Relaxed structures: AuGe2

The outermost plane of Ge on both faces of a (311) film of AuGe2 was replaced by Al, In or Sn. The film has 12 atoms in its cell. They relaxed, at the in-plane lattice that an earlier step gave it.

A (311) film of AuGe2, about 8 Å thick, relaxed in PBEsol (VASP):
12
Lattice="4.3901 0 0 -2.1951 7.2802 0 0 0 19.5418" pbc="T T F"
Ge 0 6.472 6.752
Ge 0 0.78 7.126
Au 0 3.438 7.271
Ge 2.195 3.102 8.376
Au 2.195 0.602 9.027
Ge 0 5.25 9.2
Ge 0 0.045 10.342
Au 2.195 4.692 10.515
Ge 2.195 2.192 11.166
Au 0 1.857 12.271
Ge 0 4.515 12.416
Ge 2.195 6.103 12.79

A (311) film of AuGe2, about 8 Å thick, relaxed in PBE (SIESTA):
12
Lattice="4.3901 0 0 -2.1951 7.2802 0 0 0 19.5418" pbc="T T F"
Ge 0 6.389 6.578
Ge 0 0.75 6.825
Au 0 3.455 7.06
Ge 2.195 3.146 8.39
Au 2.195 0.563 8.873
Ge 0 5.183 9.187
Ge 0 0.112 10.355
Au 2.195 4.732 10.669
Ge 2.195 2.148 11.152
Au 0 1.84 12.482
Ge 0 4.545 12.717
Ge 2.195 6.186 12.964

A (311) film of AuGe2, about 8 Å thick, with Al for the outermost Ge, relaxed in PBEsol (VASP):
12
Lattice="4.3901 0 0 -2.1951 7.2802 0 0 0 19.054" pbc="T T F"
Al 0 6.259 6.602
Ge 0 0.952 6.901
Au 0 3.707 7.04
Ge 2.195 3.13 8.113
Au 2.195 0.608 8.606
Ge 0 5.244 9.246
Ge 0 0.051 9.808
Au 2.195 4.686 10.448
Ge 2.195 2.165 10.941
Au 0 1.588 12.014
Ge 0 4.343 12.153
Al 2.195 6.316 12.452

A (311) film of AuGe2, about 8 Å thick, with Al for the outermost Ge, relaxed in PBE (SIESTA):
12
Lattice="4.3901 0 0 -2.1951 7.2802 0 0 0 19.054" pbc="T T F"
Al 0 6.261 6.442
Ge 0 0.887 6.672
Au 0 3.683 6.76
Ge 2.195 3.162 8.088
Au 2.195 0.558 8.494
Ge 0 5.147 9.191
Ge 0 0.148 9.863
Au 2.195 4.737 10.56
Ge 2.195 2.133 10.966
Au 0 1.612 12.294
Ge 0 4.408 12.382
Al 2.195 6.313 12.612

A (311) film of AuGe2, about 8 Å thick, with In for the outermost Ge, relaxed in PBEsol (VASP):
12
Lattice="4.3901 0 0 -2.1951 7.2802 0 0 0 19.054" pbc="T T F"
In 0 6.249 6.138
Ge 0 0.957 6.965
Au 0 3.594 7.163
Ge 2.195 3.108 8.191
Au 2.195 0.561 8.576
Ge 0 5.276 9.2
Ge 0 0.018 9.854
Au 2.195 4.733 10.478
Ge 2.195 2.187 10.863
Au 0 1.7 11.891
Ge 0 4.338 12.089
In 2.195 6.326 12.916

A (311) film of AuGe2, about 8 Å thick, with In for the outermost Ge, relaxed in PBE (SIESTA):
12
Lattice="4.3901 0 0 -2.1951 7.2802 0 0 0 19.054" pbc="T T F"
In 0 6.046 5.854
Ge 0 0.779 6.725
Au 0 3.421 6.998
Au 2.195 0.442 8.342
Ge 2.195 3.144 8.259
Ge 0 5.177 9.205
Ge 0 0.118 9.849
Au 2.195 4.853 10.712
Ge 2.195 2.151 10.795
Au 0 1.874 12.056
Ge 0 4.515 12.329
In 2.195 6.529 13.2

A (311) film of AuGe2, about 8 Å thick, with Sn for the outermost Ge, relaxed in PBEsol (VASP):
12
Lattice="4.3901 0 0 -2.1951 7.2802 0 0 0 19.054" pbc="T T F"
Sn 0 6.345 6.269
Ge 0 0.931 6.892
Au 0 3.57 7.056
Ge 2.195 3.136 8.159
Au 2.195 0.59 8.667
Ge 0 5.261 9.092
Ge 0 0.034 9.962
Au 2.195 4.705 10.387
Ge 2.195 2.159 10.895
Au 0 1.725 11.998
Ge 0 4.363 12.161
Sn 2.195 6.23 12.785

A (311) film of AuGe2, about 8 Å thick, with Sn for the outermost Ge, relaxed in PBE (SIESTA):
12
Lattice="4.3901 0 0 -2.1951 7.2802 0 0 0 19.054" pbc="T T F"
Sn 0 6.296 6.049
Ge 0 0.87 6.627
Au 0 3.521 6.856
Ge 2.195 3.17 8.194
Au 2.195 0.519 8.506
Ge 0 5.167 9.069
Ge 0 0.127 9.985
Au 2.195 4.775 10.548
Ge 2.195 2.124 10.86
Au 0 1.774 12.198
Ge 0 4.424 12.427
Sn 2.195 6.279 13.005
